Relaxed structures: Mo2SeTe3

A uniaxial stress strained Mo2SeTe3 along [11-20]. Positive strain is tensile. The atoms and the rest of the lattice relaxed, so that the only stress is the imposed one.

Mo2SeTe3 (P3m1), relaxed in LDA (CP2K):
{"group": "P3m1", "cell": {"a": 3.452, "c": 13.615}, "sites": [["Mo", "1a", 0, 0, 0.2449], ["Mo", "1c", "2/3", "1/3", 0.7616], ["Se", "1a", 0, 0, 0.8774], ["Te", "1a", 0, 0, 0.6268], ["Te", "1c", "2/3", "1/3", 0.1111], ["Te", "1c", "2/3", "1/3", 0.3783]]}

Mo2SeTe3 (P3m1), -1% uniaxial strain along [11-20], relaxed in PBE+D3(BJ) (our DFT code):
{"group": "Cm", "cell": {"a": 5.971, "b": 3.406, "c": 13.478, "beta": 90.0}, "sites": [["Mo", "2a", 0.3334, 0, 0.7604], ["Mo", "2a", 0.5, 0.5, 0.246], ["Se", "2a", 0.001, 0, 0.8795], ["Te", "2a", 0.001, 0, 0.6224], ["Te", "2a", 0.3323, 0, 0.109], ["Te", "2a", 0.3323, 0, 0.3827]]}

Mo2SeTe3 (P3m1), +1% uniaxial strain along [11-20], relaxed in PBE+D3(BJ) (our DFT code):
{"group": "Cm", "cell": {"a": 5.947, "b": 3.475, "c": 13.429, "beta": 90.01}, "sites": [["Mo", "2a", 0.1668, 0.5, 0.7604], ["Mo", "2a", 0.4999, 0.5, 0.246], ["Se", "2a", 0.001, 0, 0.8793], ["Te", "2a", 0.001, 0, 0.6227], ["Te", "2a", 0.1656, 0.5, 0.1093], ["Te", "2a", 0.1656, 0.5, 0.3824]]}

Mo2SeTe3 (P3m1), +2% uniaxial strain along [11-20], relaxed in PBE+D3(BJ) (our DFT code):
{"group": "Cm", "cell": {"a": 5.934, "b": 3.509, "c": 13.405, "beta": 90.01}, "sites": [["Mo", "2a", 0.1669, 0.5, 0.7604], ["Mo", "2a", 0.4999, 0.5, 0.246], ["Se", "2a", 0.0021, 0, 0.8791], ["Te", "2a", 0.002, 0, 0.6228], ["Te", "2a", 0.1645, 0.5, 0.1095], ["Te", "2a", 0.1646, 0.5, 0.3822]]}

Mo2SeTe3 (P3m1), +2% uniaxial strain along [11-20], relaxed in r2SCAN+rVV10 (our DFT code):
{"group": "Cm", "cell": {"a": 6.0, "b": 3.551, "c": 13.851, "beta": 90.01}, "sites": [["Mo", "2a", 0.1673, 0.5, 0.7608], ["Mo", "2a", 0.4995, 0.5, 0.2452], ["Se", "2a", 0.0023, 0, 0.8746], ["Te", "2a", 0.0023, 0, 0.6293], ["Te", "2a", 0.1642, 0.5, 0.1146], ["Te", "2a", 0.1643, 0.5, 0.3755]]}

Mo2SeTe3 (P3m1), +2% uniaxial strain along [11-20], relaxed in LDA (CP2K):
{"group": "Cm", "cell": {"a": 5.949, "b": 3.521, "c": 13.558, "beta": 90.01}, "sites": [["Mo", "2a", 0.1669, 0.5, 0.7615], ["Mo", "2a", 0.4999, 0.5, 0.2449], ["Se", "2a", 0.0022, 0, 0.8772], ["Te", "2a", 0.0022, 0, 0.6269], ["Te", "2a", 0.1644, 0.5, 0.1114], ["Te", "2a", 0.1644, 0.5, 0.3781]]}

Mo2SeTe3 (P3m1), +2% uniaxial strain along [11-20], other dimensions held, relaxed in PBE+D3(BJ) (our DFT code):
{"group": "Cm", "cell": {"a": 5.959, "b": 3.509, "c": 13.455, "beta": 90.0}, "sites": [["Mo", "2a", 0.1669, 0.5, 0.7603], ["Mo", "2a", 0.4999, 0.5, 0.246], ["Se", "2a", 0.0017, 0, 0.8786], ["Te", "2a", 0.0017, 0, 0.6234], ["Te", "2a", 0.1649, 0.5, 0.3816], ["Te", "2a", 0.1649, 0.5, 0.1101]]}
